Relaxed structures: Bi3Te2S

In Bi3Te2S, one Te atom in 16 (3-fold site) was replaced by P or Se. All runs used one cell of 48 atoms, in which the atoms and the lattice relaxed.

Bi3Te2S (P-3m1), relaxed in r2SCAN+D3(BJ) (our DFT code):
{"group": "P-3m1", "cell": {"a": 4.322, "c": 23.846}, "sites": [["Bi", "2c", 0, 0, 0.1035], ["Bi", "2d", "1/3", "2/3", 0.2771], ["Bi", "2d", "1/3", "2/3", 0.5356], ["S", "2d", "1/3", "2/3", 0.0524], ["Te", "2c", 0, 0, 0.3514], ["Te", "2d", "1/3", "2/3", 0.8088]]}

Bi3Te2S (P-3m1), relaxed in rVV10 (our DFT code):
{"group": "P-3m1", "cell": {"a": 4.416, "c": 23.725}, "sites": [["Bi", "2c", 0, 0, 0.1005], ["Bi", "2d", "1/3", "2/3", 0.4635], ["Bi", "2d", "1/3", "2/3", 0.7225], ["S", "2d", "1/3", "2/3", 0.9516], ["Te", "2c", 0, 0, 0.3536], ["Te", "2d", "1/3", "2/3", 0.1902]]}

Bi3Te2S (P-3m1), relaxed in optPBE-vdW (VASP):
{"group": "P-3m1", "cell": {"a": 4.394, "c": 24.195}, "sites": [["Bi", "2c", 0, 0, 0.1036], ["Bi", "2d", "1/3", "2/3", 0.2773], ["Bi", "2d", "1/3", "2/3", 0.5356], ["S", "2d", "1/3", "2/3", 0.0525], ["Te", "2c", 0, 0, 0.3516], ["Te", "2d", "1/3", "2/3", 0.8085]]}

Bi3Te2S (P-3m1), relaxed in r2SCAN+D3(BJ)-ATM (our DFT code):
{"group": "P-3m1", "cell": {"a": 4.325, "c": 23.976}, "sites": [["Bi", "2c", 0, 0, 0.104], ["Bi", "2d", "1/3", "2/3", 0.4646], ["Bi", "2d", "1/3", "2/3", 0.7231], ["S", "2d", "1/3", "2/3", 0.9469], ["Te", "2c", 0, 0, 0.3509], ["Te", "2d", "1/3", "2/3", 0.1913]]}

Bi3Te2S (P-3m1), relaxed in LDA (CP2K):
{"group": "P-3m1", "cell": {"a": 4.301, "c": 22.825}, "sites": [["Bi", "2c", 0, 0, 0.0988], ["Bi", "2d", "1/3", "2/3", 0.2769], ["Bi", "2d", "1/3", "2/3", 0.5368], ["S", "2d", "1/3", "2/3", 0.0437], ["Te", "2c", 0, 0, 0.3547], ["Te", "2d", "1/3", "2/3", 0.8113]]}

P substituting for Te (3-fold site) in Bi3Te2S (P-3m1), 1 in 16, relaxed in r2SCAN+D3(BJ) (our DFT code):
{"group": "P3m1", "cell": {"a": 8.604, "c": 23.762}, "sites": [["Bi", "1a", 0, 0, 0.1032], ["Bi", "1a", 0, 0, 0.8961], ["Bi", "1b", "1/3", "2/3", 0.4635], ["Bi", "1b", "1/3", "2/3", 0.7204], ["Bi", "1c", "2/3", "1/3", 0.2774], ["Bi", "1c", "2/3", "1/3", 0.5286], ["Bi", "3d", 0.0048, 0.5024, 0.107], ["Bi", "3d", 0.1554, 0.3109, 0.2843], ["Bi", "3d", 0.1656, 0.3312, 0.5334], ["Bi", "3d", 0.327, 0.1635, 0.46], ["Bi", "3d", 0.3334, 0.1667, 0.7215], ["Bi", "3d", 0.5002, 0.0003, 0.8968], ["P", "1a", 0, 0, 0.346], ["S", "1b", "1/3", "2/3", 0.9482], ["S", "1c", "2/3", "1/3", 0.0558], ["S", "3d", 0.165, 0.3301, 0.0524], ["S", "3d", 0.3336, 0.1668, 0.9479], ["Te", "1a", 0, 0, 0.6465], ["Te", "1b", "1/3", "2/3", 0.1925], ["Te", "1c", "2/3", "1/3", 0.8079], ["Te", "3d", 0.1669, 0.3337, 0.8077], ["Te", "3d", 0.3336, 0.1668, 0.1933], ["Te", "3d", 0.5004, 0.0008, 0.6459], ["Te", "3d", 0.5013, 0.0025, 0.3546]]}

P substituting for Te (3-fold site) in Bi3Te2S (P-3m1), 1 in 16, relaxed in rVV10 (our DFT code):
{"group": "P3m1", "cell": {"a": 8.79, "c": 23.705}, "sites": [["Bi", "1a", 0, 0, 0.1], ["Bi", "1a", 0, 0, 0.8989], ["Bi", "1b", "1/3", "2/3", 0.463], ["Bi", "1b", "1/3", "2/3", 0.7201], ["Bi", "1c", "2/3", "1/3", 0.277], ["Bi", "1c", "2/3", "1/3", 0.5298], ["Bi", "3d", 0.0052, 0.5026, 0.104], ["Bi", "3d", 0.1553, 0.3105, 0.2843], ["Bi", "3d", 0.1658, 0.3316, 0.5347], ["Bi", "3d", 0.3265, 0.1633, 0.4597], ["Bi", "3d", 0.3333, 0.1667, 0.7216], ["Bi", "3d", 0.5002, 0.0005, 0.8999], ["P", "1a", 0, 0, 0.3478], ["S", "1b", "1/3", "2/3", 0.9521], ["S", "1c", "2/3", "1/3", 0.052], ["S", "3d", 0.1652, 0.3305, 0.0484], ["S", "3d", 0.3338, 0.1669, 0.9517], ["Te", "1a", 0, 0, 0.645], ["Te", "1b", "1/3", "2/3", 0.1912], ["Te", "1c", "2/3", "1/3", 0.8091], ["Te", "3d", 0.1669, 0.3338, 0.8089], ["Te", "3d", 0.3334, 0.1667, 0.1915], ["Te", "3d", 0.5006, 0.0013, 0.6443], ["Te", "3d", 0.5012, 0.0024, 0.3556]]}

P substituting for Te (3-fold site) in Bi3Te2S (P-3m1), 1 in 16, relaxed in optPBE-vdW (VASP):
{"group": "P3m1", "cell": {"a": 8.749, "c": 24.12}, "sites": [["Bi", "1a", 0, 0, 0.1032], ["Bi", "1a", 0, 0, 0.8958], ["Bi", "1b", "1/3", "2/3", 0.4634], ["Bi", "1b", "1/3", "2/3", 0.7201], ["Bi", "1c", "2/3", "1/3", 0.2777], ["Bi", "1c", "2/3", "1/3", 0.5289], ["Bi", "3d", 0.0053, 0.5027, 0.1073], ["Bi", "3d", 0.1552, 0.3105, 0.2846], ["Bi", "3d", 0.1657, 0.3314, 0.5335], ["Bi", "3d", 0.3273, 0.1637, 0.4602], ["Bi", "3d", 0.3333, 0.1667, 0.7211], ["Bi", "3d", 0.5002, 0.0004, 0.8964], ["P", "1a", 0, 0, 0.3464], ["S", "1b", "1/3", "2/3", 0.9479], ["S", "1c", "2/3", "1/3", 0.0564], ["S", "3d", 0.1651, 0.3302, 0.0526], ["S", "3d", 0.3337, 0.1669, 0.9476], ["Te", "1a", 0, 0, 0.6461], ["Te", "1b", "1/3", "2/3", 0.1927], ["Te", "1c", "2/3", "1/3", 0.8074], ["Te", "3d", 0.1668, 0.3336, 0.8072], ["Te", "3d", 0.3335, 0.1667, 0.1936], ["Te", "3d", 0.5004, 0.0009, 0.6456], ["Te", "3d", 0.5014, 0.0028, 0.3549]]}

P substituting for Te (3-fold site) in Bi3Te2S (P-3m1), 1 in 16, relaxed in LDA (CP2K):
{"group": "P3m1", "cell": {"a": 8.554, "c": 22.825}, "sites": [["Bi", "1a", 0, 0, 0.0985], ["Bi", "1a", 0, 0, 0.9003], ["Bi", "1b", "1/3", "2/3", 0.4627], ["Bi", "1b", "1/3", "2/3", 0.7201], ["Bi", "1c", "2/3", "1/3", 0.2764], ["Bi", "1c", "2/3", "1/3", 0.5292], ["Bi", "3d", 0.0048, 0.5024, 0.1027], ["Bi", "3d", 0.1557, 0.3114, 0.2842], ["Bi", "3d", 0.1658, 0.3317, 0.535], ["Bi", "3d", 0.3253, 0.1626, 0.459], ["Bi", "3d", 0.3332, 0.1666, 0.7221], ["Bi", "3d", 0.5003, 0.0006, 0.9014], ["P", "1a", 0, 0, 0.3499], ["S", "1b", "1/3", "2/3", 0.9568], ["S", "1c", "2/3", "1/3", 0.0473], ["S", "3d", 0.1655, 0.331, 0.044], ["S", "3d", 0.3339, 0.1669, 0.9565], ["Te", "1a", 0, 0, 0.6436], ["Te", "1b", "1/3", "2/3", 0.1908], ["Te", "1c", "2/3", "1/3", 0.8105], ["Te", "3d", 0.1671, 0.3341, 0.8102], ["Te", "3d", 0.3327, 0.1664, 0.1901], ["Te", "3d", 0.5009, 0.0018, 0.6428], ["Te", "3d", 0.5013, 0.0025, 0.3568]]}

Se substituting for Te (3-fold site) in Bi3Te2S (P-3m1), 1 in 16, relaxed in r2SCAN+D3(BJ) (our DFT code):
{"group": "P3m1", "cell": {"a": 8.628, "c": 23.802}, "sites": [["Bi", "1a", 0, 0, 0.1047], ["Bi", "1a", 0, 0, 0.8965], ["Bi", "1b", "1/3", "2/3", 0.4644], ["Bi", "1b", "1/3", "2/3", 0.7218], ["Bi", "1c", "2/3", "1/3", 0.2792], ["Bi", "1c", "2/3", "1/3", 0.5305], ["Bi", "3d", 0, 0.5, 0.8967], ["Bi", "3d", 0.001, 0.5005, 0.1048], ["Bi", "3d", 0.1634, 0.3267, 0.2789], ["Bi", "3d", 0.166, 0.332, 0.535], ["Bi", "3d", 0.3272, 0.1636, 0.4618], ["Bi", "3d", 0.3335, 0.1667, 0.7224], ["S", "1b", "1/3", "2/3", 0.9479], ["S", "1c", "2/3", "1/3", 0.0537], ["S", "3d", 0.1671, 0.3343, 0.0532], ["S", "3d", 0.333, 0.1665, 0.948], ["Se", "1a", 0, 0, 0.3438], ["Te", "1a", 0, 0, 0.648], ["Te", "1b", "1/3", "2/3", 0.1947], ["Te", "1c", "2/3", "1/3", 0.8087], ["Te", "3d", 0, 0.5, 0.3529], ["Te", "3d", 0.1669, 0.3337, 0.8086], ["Te", "3d", 0.3332, 0.1666, 0.1923], ["Te", "3d", 0.5004, 0.0007, 0.6476]]}

Se substituting for Te (3-fold site) in Bi3Te2S (P-3m1), 1 in 16, relaxed in rVV10 (our DFT code):
{"group": "P3m1", "cell": {"a": 8.818, "c": 23.666}, "sites": [["Bi", "1a", 0, 0, 0.1014], ["Bi", "1a", 0, 0, 0.8994], ["Bi", "1b", "1/3", "2/3", 0.4635], ["Bi", "1b", "1/3", "2/3", 0.7211], ["Bi", "1c", "2/3", "1/3", 0.279], ["Bi", "1c", "2/3", "1/3", 0.5314], ["Bi", "3d", 0.001, 0.5005, 0.1019], ["Bi", "3d", 0.163, 0.3261, 0.2797], ["Bi", "3d", 0.166, 0.3321, 0.5359], ["Bi", "3d", 0.327, 0.1635, 0.4609], ["Bi", "3d", 0.3335, 0.1667, 0.7219], ["Bi", "3d", 0.5, 0, 0.8997], ["S", "1b", "1/3", "2/3", 0.9519], ["S", "1c", "2/3", "1/3", 0.0497], ["S", "3d", 0.1673, 0.3345, 0.0492], ["S", "3d", 0.333, 0.1665, 0.952], ["Se", "1a", 0, 0, 0.3472], ["Te", "1a", 0, 0, 0.6458], ["Te", "1b", "1/3", "2/3", 0.1941], ["Te", "1c", "2/3", "1/3", 0.8097], ["Te", "3d", 0.1669, 0.3338, 0.8095], ["Te", "3d", 0.3329, 0.1664, 0.1912], ["Te", "3d", 0.5001, 0.0002, 0.3548], ["Te", "3d", 0.5005, 0.001, 0.6453]]}

Se substituting for Te (3-fold site) in Bi3Te2S (P-3m1), 1 in 16, relaxed in optPBE-vdW (VASP):
{"group": "P3m1", "cell": {"a": 8.772, "c": 24.154}, "sites": [["Bi", "1a", 0, 0, 0.1049], ["Bi", "1a", 0, 0, 0.8961], ["Bi", "1b", "1/3", "2/3", 0.4643], ["Bi", "1b", "1/3", "2/3", 0.7214], ["Bi", "1c", "2/3", "1/3", 0.2794], ["Bi", "1c", "2/3", "1/3", 0.5309], ["Bi", "3d", 0, 0.5, 0.8963], ["Bi", "3d", 0.0011, 0.5005, 0.1051], ["Bi", "3d", 0.1633, 0.3266, 0.2793], ["Bi", "3d", 0.1659, 0.3319, 0.535], ["Bi", "3d", 0.3278, 0.1639, 0.4618], ["Bi", "3d", 0.3335, 0.1667, 0.722], ["S", "1b", "1/3", "2/3", 0.9476], ["S", "1c", "2/3", "1/3", 0.054], ["S", "3d", 0.1672, 0.3344, 0.0535], ["S", "3d", 0.333, 0.1665, 0.9477], ["Se", "1a", 0, 0, 0.3446], ["Te", "1a", 0, 0, 0.6475], ["Te", "1b", "1/3", "2/3", 0.1953], ["Te", "1c", "2/3", "1/3", 0.8081], ["Te", "3d", 0.1669, 0.3337, 0.808], ["Te", "3d", 0.333, 0.1665, 0.1928], ["Te", "3d", 0.5, 0.0001, 0.3533], ["Te", "3d", 0.5003, 0.0007, 0.6471]]}

Se substituting for Te (3-fold site) in Bi3Te2S (P-3m1), 1 in 16, relaxed in r2SCAN+D3(BJ)-ATM (our DFT code):
{"group": "P3m1", "cell": {"a": 8.634, "c": 23.933}, "sites": [["Bi", "1a", 0, 0, 0.1052], ["Bi", "1a", 0, 0, 0.896], ["Bi", "1b", "1/3", "2/3", 0.4645], ["Bi", "1b", "1/3", "2/3", 0.722], ["Bi", "1c", "2/3", "1/3", 0.2791], ["Bi", "1c", "2/3", "1/3", 0.5304], ["Bi", "3d", 0, 0.5, 0.8961], ["Bi", "3d", 0.001, 0.5005, 0.1053], ["Bi", "3d", 0.1634, 0.3267, 0.2788], ["Bi", "3d", 0.166, 0.332, 0.5348], ["Bi", "3d", 0.3274, 0.1637, 0.462], ["Bi", "3d", 0.3335, 0.1667, 0.7225], ["S", "1b", "1/3", "2/3", 0.9471], ["S", "1c", "2/3", "1/3", 0.0545], ["S", "3d", 0.1672, 0.3344, 0.0539], ["S", "3d", 0.333, 0.1665, 0.9472], ["Se", "1a", 0, 0, 0.3432], ["Te", "1a", 0, 0, 0.6485], ["Te", "1b", "1/3", "2/3", 0.1948], ["Te", "1c", "2/3", "1/3", 0.8085], ["Te", "3d", 0.1668, 0.3337, 0.8084], ["Te", "3d", 0.333, 0.1665, 0.1925], ["Te", "3d", 0.5, 0.0001, 0.3525], ["Te", "3d", 0.5003, 0.0006, 0.6481]]}

Se substituting for Te (3-fold site) in Bi3Te2S (P-3m1), 1 in 16, relaxed in HSE06+D3(BJ) (our DFT code):
{"group": "P3m1", "cell": {"a": 8.493, "c": 23.062}, "sites": [["Bi", "1a", 0, 0, 0.104], ["Bi", "1a", 0, 0, 0.8966], ["Bi", "1b", "1/3", "2/3", 0.4635], ["Bi", "1b", "1/3", "2/3", 0.7188], ["Bi", "1c", "2/3", "1/3", 0.2809], ["Bi", "1c", "2/3", "1/3", 0.5309], ["Bi", "3d", 0.001, 0.5005, 0.1047], ["Bi", "3d", 0.1632, 0.3265, 0.2816], ["Bi", "3d", 0.166, 0.332, 0.5364], ["Bi", "3d", 0.3256, 0.1628, 0.4606], ["Bi", "3d", 0.3336, 0.1668, 0.7201], ["Bi", "3d", 0.5, 0, 0.897], ["S", "1b", "1/3", "2/3", 0.9497], ["S", "1c", "2/3", "1/3", 0.052], ["S", "3d", 0.1672, 0.3345, 0.0514], ["S", "3d", 0.3331, 0.1665, 0.9498], ["Se", "1a", 0, 0, 0.3491], ["Te", "1a", 0, 0, 0.6437], ["Te", "1b", "1/3", "2/3", 0.1962], ["Te", "1c", "2/3", "1/3", 0.8077], ["Te", "3d", 0.167, 0.3341, 0.8075], ["Te", "3d", 0.3329, 0.1664, 0.1933], ["Te", "3d", 0.5, 0.0001, 0.3571], ["Te", "3d", 0.5008, 0.0016, 0.6429]]}

Se substituting for Te (3-fold site) in Bi3Te2S (P-3m1), 1 in 16, relaxed in LDA (CP2K):
{"group": "P3m1", "cell": {"a": 8.585, "c": 22.782}, "sites": [["Bi", "1a", 0, 0, 0.0995], ["Bi", "1a", 0, 0, 0.9009], ["Bi", "1b", "1/3", "2/3", 0.463], ["Bi", "1b", "1/3", "2/3", 0.7216], ["Bi", "1c", "2/3", "1/3", 0.2781], ["Bi", "1c", "2/3", "1/3", 0.5313], ["Bi", "3d", 0.0012, 0.5006, 0.1003], ["Bi", "3d", 0.1628, 0.3257, 0.2793], ["Bi", "3d", 0.1661, 0.3321, 0.5361], ["Bi", "3d", 0.3269, 0.1634, 0.4602], ["Bi", "3d", 0.3335, 0.1667, 0.7226], ["Bi", "3d", 0.5, 0.0001, 0.9014], ["S", "1b", "1/3", "2/3", 0.9567], ["S", "1c", "2/3", "1/3", 0.0451], ["S", "3d", 0.1674, 0.3347, 0.0445], ["S", "3d", 0.3329, 0.1665, 0.9568], ["Se", "1a", 0, 0, 0.3488], ["Te", "1a", 0, 0, 0.6447], ["Te", "1b", "1/3", "2/3", 0.193], ["Te", "1c", "2/3", "1/3", 0.8113], ["Te", "3d", 0.167, 0.334, 0.8111], ["Te", "3d", 0.3326, 0.1663, 0.1897], ["Te", "3d", 0.5002, 0.0003, 0.3559], ["Te", "3d", 0.5006, 0.0011, 0.6441]]}
